Relaxed structures: La2YSbP

In La2YSbP, every P atom was replaced by As, Sn or Bi. Each began in the structure of La2YSbP, and the atoms and the lattice relaxed within its symmetry.

La2YSbAs (Pmc21), relaxed in PBEsol (VASP):
{"group": "Pmc2_1", "cell": {"a": 4.258, "b": 8.16, "c": 8.13}, "sites": [["As", "2b", 0.5, 0.0914, 0.1555], ["La", "2a", 0, 0.0878, 0.8487], ["La", "2a", 0, 0.3868, 0.1533], ["Sb", "2b", 0.5, 0.4006, 0.8466], ["Y", "2b", 0.5, 0.2411, 0.4958]]}

La2YSnSb (Pmc21), relaxed in PBEsol (VASP):
{"group": "Pmc2_1", "cell": {"a": 4.495, "b": 8.233, "c": 8.232}, "sites": [["La", "2a", 0, 0.0905, 0.8401], ["La", "2a", 0, 0.4085, 0.1588], ["Sb", "2b", 0.5, 0.3943, 0.8556], ["Sn", "2b", 0.5, 0.104, 0.146], ["Y", "2b", 0.5, 0.2487, 0.4995]]}

La2YBiSb (Pmc21), relaxed in PBEsol (VASP):
{"group": "Pmc2_1", "cell": {"a": 4.409, "b": 8.401, "c": 8.395}, "sites": [["Bi", "2b", 0.5, 0.101, 0.1503], ["La", "2a", 0, 0.1013, 0.8447], ["La", "2a", 0, 0.4091, 0.153], ["Sb", "2b", 0.5, 0.4014, 0.8498], ["Y", "2b", 0.5, 0.2538, 0.5022]]}

La2YSbAs (Pmc21), held on the lattice of La2YSbP, relaxed in r2SCAN (VASP):
{"group": "Pmc2_1", "cell": {"a": 4.282, "b": 8.215, "c": 8.189}, "sites": [["As", "2b", 0.5, 0.0887, 0.1587], ["La", "2a", 0, 0.0893, 0.8498], ["La", "2a", 0, 0.3848, 0.1511], ["Sb", "2b", 0.5, 0.4038, 0.844], ["Y", "2b", 0.5, 0.2409, 0.4963]]}

La2YSbAs (Pmc21), held on the lattice of La2YSbP, relaxed in PBEsol (VASP):
{"group": "Pmc2_1", "cell": {"a": 4.204, "b": 8.095, "c": 8.044}, "sites": [["As", "2b", 0.5, 0.0916, 0.1546], ["La", "2a", 0, 0.0881, 0.8493], ["La", "2a", 0, 0.3864, 0.1537], ["Sb", "2b", 0.5, 0.4, 0.8469], ["Y", "2b", 0.5, 0.2413, 0.4955]]}
